Relaxed structures: Co2Al2Ge

One point defect at a time was put into Co2Al2Ge: Ge-on-Al antisite; Co interstitial. The perfect cell has 30 atoms. Its lattice was held, and the atoms relaxed.

Co2Al2Ge (P-3m1), relaxed in r2SCAN+rVV10:
{"group": "P-3m1", "cell": {"a": 3.936, "c": 4.897}, "sites": [["Al", "2d", "1/3", "2/3", 0.3591], ["Co", "2d", "1/3", "2/3", 0.859], ["Ge", "1a", 0, 0, 0]]}

A neutral Ge-on-Al antisite in Co2Al2Ge (P-3m1), 30-atom cell, relaxed in r2SCAN:
{"group": "P31m", "cell": {"a": 6.832, "c": 9.813}, "sites": [["Al", "1a", 0, 0, 0.1797], ["Al", "2b", "1/3", "2/3", 0.1792], ["Al", "2b", "1/3", "2/3", 0.6784], ["Al", "3c", 0, 0.3326, 0.3205], ["Al", "3c", 0, 0.336, 0.8212], ["Co", "1a", 0, 0, 0.4328], ["Co", "1a", 0, 0, 0.929], ["Co", "2b", "1/3", "2/3", 0.4291], ["Co", "2b", "1/3", "2/3", 0.928], ["Co", "3c", 0, 0.3242, 0.5727], ["Co", "3c", 0, 0.3328, 0.0708], ["Ge", "1a", 0, 0, 0.685], ["Ge", "3c", 0, 0.6599, 0.4945], ["Ge", "3c", 0, 0.6662, 0.0016]]}

A neutral Ge-on-Al antisite in Co2Al2Ge (P-3m1), 30-atom cell, relaxed in PBEsol:
{"group": "P31m", "cell": {"a": 6.821, "c": 9.812}, "sites": [["Al", "1a", 0, 0, 0.1798], ["Al", "2b", "1/3", "2/3", 0.1795], ["Al", "2b", "1/3", "2/3", 0.6787], ["Al", "3c", 0, 0.3323, 0.3203], ["Al", "3c", 0, 0.3359, 0.8209], ["Co", "1a", 0, 0, 0.433], ["Co", "1a", 0, 0, 0.9287], ["Co", "2b", "1/3", "2/3", 0.4295], ["Co", "2b", "1/3", "2/3", 0.9285], ["Co", "3c", 0, 0.3249, 0.5724], ["Co", "3c", 0, 0.3329, 0.0704], ["Ge", "1a", 0, 0, 0.6844], ["Ge", "3c", 0, 0.6604, 0.4952], ["Ge", "3c", 0, 0.6664, 0.0014]]}

A neutral Ge-on-Al antisite in Co2Al2Ge (P-3m1), 30-atom cell, relaxed in r2SCAN+rVV10:
{"group": "P31m", "cell": {"a": 6.817, "c": 9.795}, "sites": [["Al", "1a", 0, 0, 0.1797], ["Al", "2b", "1/3", "2/3", 0.1792], ["Al", "2b", "1/3", "2/3", 0.6784], ["Al", "3c", 0, 0.3326, 0.3205], ["Al", "3c", 0, 0.336, 0.8211], ["Co", "1a", 0, 0, 0.4329], ["Co", "1a", 0, 0, 0.929], ["Co", "2b", "1/3", "2/3", 0.4292], ["Co", "2b", "1/3", "2/3", 0.9281], ["Co", "3c", 0, 0.3243, 0.5727], ["Co", "3c", 0, 0.3328, 0.0707], ["Ge", "1a", 0, 0, 0.685], ["Ge", "3c", 0, 0.66, 0.4946], ["Ge", "3c", 0, 0.6662, 0.0016]]}

A neutral Co interstitial in Co2Al2Ge (P-3m1), 30-atom cell, relaxed in r2SCAN:
{"group": "P-31m", "cell": {"a": 6.832, "c": 9.813}, "sites": [["Al", "6k", 0, 0.3337, 0.9289], ["Al", "6k", 0, 0.3428, 0.4263], ["Co", "1b", 0, 0, 0.5], ["Co", "6k", 0, 0.3262, 0.6746], ["Co", "6k", 0, 0.338, 0.179], ["Ge", "2e", 0, 0, 0.2367], ["Ge", "4h", "1/3", "2/3", 0.2497]]}

A neutral Co interstitial in Co2Al2Ge (P-3m1), 30-atom cell, relaxed in PBEsol:
{"group": "P-31m", "cell": {"a": 6.821, "c": 9.812}, "sites": [["Al", "6k", 0, 0.3336, 0.9292], ["Al", "6k", 0, 0.3428, 0.4266], ["Co", "1b", 0, 0, 0.5], ["Co", "6k", 0, 0.3264, 0.6752], ["Co", "6k", 0, 0.3378, 0.1791], ["Ge", "2e", 0, 0, 0.2374], ["Ge", "4h", "1/3", "2/3", 0.2499]]}

A neutral Co interstitial in Co2Al2Ge (P-3m1), 30-atom cell, relaxed in r2SCAN+rVV10:
{"group": "P-31m", "cell": {"a": 6.817, "c": 9.795}, "sites": [["Al", "6k", 0, 0.3337, 0.9289], ["Al", "6k", 0, 0.3429, 0.4263], ["Co", "1b", 0, 0, 0.5], ["Co", "6k", 0, 0.3261, 0.6746], ["Co", "6k", 0, 0.338, 0.179], ["Ge", "2e", 0, 0, 0.2365], ["Ge", "4h", "1/3", "2/3", 0.2498]]}
